Relaxed structures: Cu2GaAlS4

In Cu2GaAlS4, every Ga atom was replaced by In or Tl. Each began in the structure of Cu2GaAlS4, and the atoms and the lattice relaxed within its symmetry.

Cu2GaAlS4 (I-42m), relaxed in r2SCAN (our DFT code):
{"group": "I-42m", "cell": {"a": 5.249, "c": 10.704}, "sites": [["Al", "2b", 0, 0, 0.5], ["Cu", "4d", 0, 0.5, 0.25], ["Ga", "2a", 0, 0, 0], ["S", "8i", 0.2478, 0.2478, 0.6252]]}

Cu2GaAlS4 (I-42m), relaxed in PBEsol (our DFT code):
{"group": "I-42m", "cell": {"a": 5.235, "c": 10.587}, "sites": [["Al", "2b", 0, 0, 0.5], ["Cu", "4d", 0, 0.5, 0.25], ["Ga", "2a", 0, 0, 0], ["S", "8i", 0.248, 0.248, 0.6274]]}

Cu2GaAlS4 (I-42m), relaxed in OFR2 (VASP):
{"group": "I-42m", "cell": {"a": 5.231, "c": 10.64}, "sites": [["Al", "2b", 0, 0, 0.5], ["Cu", "4d", 0, 0.5, 0.25], ["Ga", "2a", 0, 0, 0], ["S", "8i", 0.2479, 0.2479, 0.6261]]}

Cu2GaAlS4 (I-42m), relaxed in HSE06 (our DFT code):
{"group": "I-42m", "cell": {"a": 5.259, "c": 10.85}, "sites": [["Al", "2b", 0, 0, 0.5], ["Cu", "4d", 0, 0.5, 0.25], ["Ga", "2a", 0, 0, 0], ["S", "8i", 0.2477, 0.2477, 0.6229]]}

Cu2GaAlS4 (I-42m), relaxed in HSE12s (VASP):
{"group": "I-42m", "cell": {"a": 5.243, "c": 10.913}, "sites": [["Al", "2b", 0, 0, 0.5], ["Cu", "4d", 0, 0.5, 0.25], ["Ga", "2a", 0, 0, 0], ["S", "8i", 0.2476, 0.2476, 0.6215]]}

Cu2GaAlS4 (I-42m), relaxed in LDA (SIESTA):
{"group": "I-42m", "cell": {"a": 5.216, "c": 10.538}, "sites": [["Al", "2b", 0, 0, 0.5], ["Cu", "4d", 0, 0.5, 0.25], ["Ga", "2a", 0, 0, 0], ["S", "8i", 0.2479, 0.2479, 0.6276]]}

Cu2InAlS4 (I-42m), relaxed in PBEsol (our DFT code):
{"group": "I-42m", "cell": {"a": 5.385, "c": 10.654}, "sites": [["Al", "2b", 0, 0, 0.5], ["Cu", "4d", 0, 0.5, 0.25], ["In", "2a", 0, 0, 0], ["S", "8i", 0.2329, 0.2329, 0.6335]]}

Cu2InAlS4 (I-42m), relaxed in OFR2 (VASP):
{"group": "I-42m", "cell": {"a": 5.397, "c": 10.68}, "sites": [["Al", "2b", 0, 0, 0.5], ["Cu", "4d", 0, 0.5, 0.25], ["In", "2a", 0, 0, 0], ["S", "8i", 0.2325, 0.2325, 0.6323]]}

Cu2InAlS4 (I-42m), relaxed in HSE12s (VASP):
{"group": "I-42m", "cell": {"a": 5.415, "c": 10.918}, "sites": [["Al", "2b", 0, 0, 0.5], ["Cu", "4d", 0, 0.5, 0.25], ["In", "2a", 0, 0, 0], ["S", "8i", 0.2329, 0.2329, 0.6271]]}

Cu2InAlS4 (I-42m), relaxed in LDA (SIESTA):
{"group": "I-42m", "cell": {"a": 5.364, "c": 10.595}, "sites": [["Al", "2b", 0, 0, 0.5], ["Cu", "4d", 0, 0.5, 0.25], ["In", "2a", 0, 0, 0], ["S", "8i", 0.233, 0.233, 0.6338]]}

Cu2TlAlS4 (I-42m), relaxed in PBEsol (our DFT code):
{"group": "I-42m", "cell": {"a": 5.449, "c": 10.66}, "sites": [["Al", "2b", 0, 0, 0.5], ["Cu", "4d", 0, 0.5, 0.25], ["S", "8i", 0.226, 0.226, 0.6372], ["Tl", "2a", 0, 0, 0]]}

Cu2TlAlS4 (I-42m), relaxed in OFR2 (VASP):
{"group": "I-42m", "cell": {"a": 5.473, "c": 10.657}, "sites": [["Al", "2b", 0, 0, 0.5], ["Cu", "4d", 0, 0.5, 0.25], ["S", "8i", 0.225, 0.225, 0.6364], ["Tl", "2a", 0, 0, 0]]}

Cu2TlAlS4 (I-42m), relaxed in HSE06 (our DFT code):
{"group": "I-42m", "cell": {"a": 5.477, "c": 10.873}, "sites": [["Al", "2b", 0, 0, 0.5], ["Cu", "4d", 0, 0.5, 0.25], ["S", "8i", 0.2277, 0.2277, 0.6314], ["Tl", "2a", 0, 0, 0]]}

Cu2TlAlS4 (I-42m), relaxed in HSE12s (VASP):
{"group": "I-42m", "cell": {"a": 5.469, "c": 10.938}, "sites": [["Al", "2b", 0, 0, 0.5], ["Cu", "4d", 0, 0.5, 0.25], ["S", "8i", 0.228, 0.228, 0.6296], ["Tl", "2a", 0, 0, 0]]}

Cu2TlAlS4 (I-42m), relaxed in LDA (SIESTA):
{"group": "I-42m", "cell": {"a": 5.43, "c": 10.593}, "sites": [["Al", "2b", 0, 0, 0.5], ["Cu", "4d", 0, 0.5, 0.25], ["S", "8i", 0.226, 0.226, 0.6376], ["Tl", "2a", 0, 0, 0]]}

Cu2InAlS4 (I-42m), held on the lattice of Cu2GaAlS4, relaxed in r2SCAN (our DFT code):
{"group": "I-42m", "cell": {"a": 5.25, "c": 10.704}, "sites": [["Al", "2b", 0, 0, 0.5], ["Cu", "4d", 0, 0.5, 0.25], ["In", "2a", 0, 0, 0], ["S", "8i", 0.2322, 0.2322, 0.632]]}

Cu2InAlS4 (I-42m), held on the lattice of Cu2GaAlS4, relaxed in PBEsol (our DFT code):
{"group": "I-42m", "cell": {"a": 5.235, "c": 10.587}, "sites": [["Al", "2b", 0, 0, 0.5], ["Cu", "4d", 0, 0.5, 0.25], ["In", "2a", 0, 0, 0], ["S", "8i", 0.2326, 0.2326, 0.634]]}

Cu2InAlS4 (I-42m), held on the lattice of Cu2GaAlS4, relaxed in OFR2 (VASP):
{"group": "I-42m", "cell": {"a": 5.231, "c": 10.641}, "sites": [["Al", "2b", 0, 0, 0.5], ["Cu", "4d", 0, 0.5, 0.25], ["In", "2a", 0, 0, 0], ["S", "8i", 0.2322, 0.2322, 0.6329]]}

Cu2InAlS4 (I-42m), held on the lattice of Cu2GaAlS4, relaxed in HSE06 (our DFT code):
{"group": "I-42m", "cell": {"a": 5.26, "c": 10.851}, "sites": [["Al", "2b", 0, 0, 0.5], ["Cu", "4d", 0, 0.5, 0.25], ["In", "2a", 0, 0, 0], ["S", "8i", 0.2327, 0.2327, 0.6297]]}

Cu2InAlS4 (I-42m), held on the lattice of Cu2GaAlS4, relaxed in HSE12s (VASP):
{"group": "I-42m", "cell": {"a": 5.243, "c": 10.913}, "sites": [["Al", "2b", 0, 0, 0.5], ["Cu", "4d", 0, 0.5, 0.25], ["In", "2a", 0, 0, 0], ["S", "8i", 0.2325, 0.2325, 0.6285]]}

Cu2InAlS4 (I-42m), held on the lattice of Cu2GaAlS4, relaxed in LDA (SIESTA):
{"group": "I-42m", "cell": {"a": 5.216, "c": 10.538}, "sites": [["Al", "2b", 0, 0, 0.5], ["Cu", "4d", 0, 0.5, 0.25], ["In", "2a", 0, 0, 0], ["S", "8i", 0.2326, 0.2326, 0.6341]]}
